Relaxed structures: YSc2AlN4

In YSc2AlN4, every Y atom was replaced by Ga, In or La. Each began in the structure of YSc2AlN4, and the atoms and the lattice relaxed within its symmetry.

GaSc2AlN4 (P2/m), relaxed in PBE (VASP):
{"group": "P2/m", "cell": {"a": 5.277, "b": 3.099, "c": 5.373, "beta": 109.9}, "sites": [["Al", "1c", 0, 0, 0.5], ["Ga", "1b", 0, 0.5, 0], ["N", "2m", 0.2355, 0, 0.2515], ["N", "2n", 0.2355, 0.5, 0.739], ["Sc", "1d", 0.5, 0, 0], ["Sc", "1h", 0.5, 0.5, 0.5]]}

GaSc2AlN4 (P2/m), relaxed in PBEsol (CP2K):
{"group": "P2/m", "cell": {"a": 5.233, "b": 3.078, "c": 5.336, "beta": 109.95}, "sites": [["Al", "1c", 0, 0, 0.5], ["Ga", "1b", 0, 0.5, 0], ["N", "2m", 0.2366, 0, 0.2512], ["N", "2n", 0.2369, 0.5, 0.7399], ["Sc", "1d", 0.5, 0, 0], ["Sc", "1h", 0.5, 0.5, 0.5]]}

InSc2AlN4 (P2/m), relaxed in PBEsol (CP2K):
{"group": "P2/m", "cell": {"a": 5.363, "b": 3.167, "c": 5.487, "beta": 109.64}, "sites": [["Al", "1c", 0, 0, 0.5], ["In", "1b", 0, 0.5, 0], ["N", "2m", 0.2505, 0, 0.2677], ["N", "2n", 0.2456, 0.5, 0.7356], ["Sc", "1d", 0.5, 0, 0], ["Sc", "1h", 0.5, 0.5, 0.5]]}

LaSc2AlN4 (P2/m), unstable to distortion according to a learned potential, relaxed in r2SCAN (VASP):
{"group": "P2/m", "cell": {"a": 5.775, "b": 3.209, "c": 5.95, "beta": 112.0}, "sites": [["Al", "1d", 0.5, 0, 0], ["La", "1b", 0, 0.5, 0], ["N", "2m", 0.2474, 0, 0.3013], ["N", "2n", 0.2924, 0.5, 0.7747], ["Sc", "1c", 0, 0, 0.5], ["Sc", "1h", 0.5, 0.5, 0.5]]}

LaSc2AlN4 (P2/m), unstable to distortion according to a learned potential, relaxed in PBEsol (CP2K):
{"group": "P2/m", "cell": {"a": 5.724, "b": 3.22, "c": 5.902, "beta": 111.56}, "sites": [["Al", "1d", 0.5, 0, 0], ["La", "1b", 0, 0.5, 0], ["N", "2m", 0.2509, 0, 0.3004], ["N", "2n", 0.2891, 0.5, 0.7689], ["Sc", "1c", 0, 0, 0.5], ["Sc", "1h", 0.5, 0.5, 0.5]]}

LaSc2AlN4 (P2/m), held on the lattice of YSc2AlN4, relaxed in PBE (VASP):
{"group": "P2/m", "cell": {"a": 5.561, "b": 3.207, "c": 5.602, "beta": 110.03}, "sites": [["Al", "1d", 0.5, 0, 0], ["La", "1b", 0, 0.5, 0], ["N", "2m", 0.2634, 0, 0.2862], ["N", "2n", 0.2844, 0.5, 0.7624], ["Sc", "1c", 0, 0, 0.5], ["Sc", "1h", 0.5, 0.5, 0.5]]}

LaSc2AlN4 (P2/m), held on the lattice of YSc2AlN4, relaxed in r2SCAN (VASP):
{"group": "P2/m", "cell": {"a": 5.543, "b": 3.197, "c": 5.575, "beta": 109.91}, "sites": [["Al", "1d", 0.5, 0, 0], ["La", "1b", 0, 0.5, 0], ["N", "2m", 0.2656, 0, 0.284], ["N", "2n", 0.2839, 0.5, 0.762], ["Sc", "1c", 0, 0, 0.5], ["Sc", "1h", 0.5, 0.5, 0.5]]}

LaSc2AlN4 (P2/m), held on the lattice of YSc2AlN4, relaxed in PBEsol (CP2K):
{"group": "P2/m", "cell": {"a": 5.518, "b": 3.188, "c": 5.553, "beta": 109.91}, "sites": [["Al", "1d", 0.5, 0, 0], ["La", "1b", 0, 0.5, 0], ["N", "2m", 0.2672, 0, 0.2863], ["N", "2n", 0.2818, 0.5, 0.7582], ["Sc", "1c", 0, 0, 0.5], ["Sc", "1h", 0.5, 0.5, 0.5]]}
